Relaxed structures: Zr2TiMoSe8

Sheets with different numbers of layers were taken from layered Zr2TiMoSe8, stacked as in the bulk. Each sheet stands free in vacuum, and its atoms and in-plane lattice relaxed.

Zr2TiMoSe8 (C2/m), relaxed in rVV10:
{"group": "C2/m", "cell": {"a": 12.334, "b": 7.291, "c": 8.823, "beta": 134.33}, "sites": [["Mo", "2a", 0, 0, 0], ["Se", "4i", 0.0273, 0, 0.3231], ["Se", "4i", 0.0282, 0.5, 0.3213], ["Se", "8j", 0.2069, 0.2503, 0.155], ["Ti", "2b", 0, 0.5, 0], ["Zr", "4f", 0.25, 0.25, 0.5]]}

A sheet of Zr2TiMoSe8 (C2/m), 1 layer, relaxed in r2SCAN+rVV10:
12
Lattice="7.2243 -0.0016 0 -3.6118 6.2566 0 0 0 16.3114" pbc="T T F"
Se 5.479 1.006 6.538
Se 1.739 1.079 6.593
Se 0.069 4.131 6.552
Se 3.547 4.209 6.593
Mo 0 0 8.156
Zr 3.612 -0.001 8.156
Zr -1.806 3.128 8.156
Ti 1.806 3.128 8.156
Se 0.065 2.046 9.718
Se 1.873 5.176 9.718
Se 3.544 2.124 9.76
Se -1.867 5.249 9.773

A sheet of Zr2TiMoSe8 (C2/m), 1 layer, relaxed in rVV10:
12
Lattice="7.2788 0.0006 0 -3.6372 6.3049 0 0 0 16.3114" pbc="T T F"
Se 5.514 1.02 6.499
Se 0.068 4.165 6.517
Se 1.758 1.091 6.557
Se 3.575 4.238 6.557
Mo 0 0 8.156
Zr 3.639 0 8.156
Zr -1.819 3.152 8.156
Ti 1.821 3.153 8.156
Se 0.067 2.068 9.755
Se 3.574 2.14 9.794
Se 1.884 5.214 9.755
Se -1.872 5.286 9.812

A sheet of Zr2TiMoSe8 (C2/m), 2 layers, relaxed in r2SCAN+rVV10:
24
Lattice="7.2223 -0.0005 0 -3.61 6.2554 0 0 0 22.4782" pbc="T T F"
Se 5.491 0.999 6.553
Se 1.734 1.072 6.608
Se 0.072 4.129 6.559
Se 3.551 4.217 6.608
Ti 1.825 3.117 8.148
Mo -0.001 0.001 8.221
Zr 3.617 0 8.156
Zr -1.802 3.123 8.156
Se 0.07 2.051 9.734
Se 1.871 5.17 9.734
Se 3.546 2.122 9.762
Se -1.854 5.241 9.792
Se 5.481 1.005 12.716
Se 1.735 1.078 12.744
Se 0.049 4.142 12.686
Se 3.546 4.213 12.744
Zr 3.607 0.005 14.322
Ti 7.203 0.011 14.331
Mo 1.806 3.128 14.257
Zr 5.411 3.128 14.322
Se 0.071 2.056 15.87
Se 3.536 2.128 15.925
Se 1.867 5.166 15.87
Se -1.877 5.254 15.919

A sheet of Zr2TiMoSe8 (C2/m), 2 layers, relaxed in rVV10:
24
Lattice="7.2821 0.002 0 -3.6376 6.3085 0 0 0 22.4782" pbc="T T F"
Se 5.531 1.013 6.498
Se 0.071 4.166 6.51
Se 1.753 1.086 6.556
Se 3.58 4.249 6.556
Zr 3.645 0.002 8.138
Ti 1.84 3.145 8.135
Zr 5.465 3.152 8.138
Mo -0.001 0 8.203
Se 0.069 2.075 9.753
Se 3.579 2.141 9.779
Se 1.882 5.214 9.753
Se -1.861 5.282 9.81
Se 5.524 1.017 12.699
Se 1.753 1.081 12.725
Se 0.044 4.182 12.668
Se 3.584 4.252 12.725
Zr 3.638 0.006 14.34
Ti 7.263 0.013 14.343
Mo 1.822 3.156 14.275
Zr 5.458 3.156 14.34
Se 0.068 2.07 15.922
Se 1.886 5.217 15.922
Se 3.572 2.145 15.981
Se -1.888 5.298 15.968
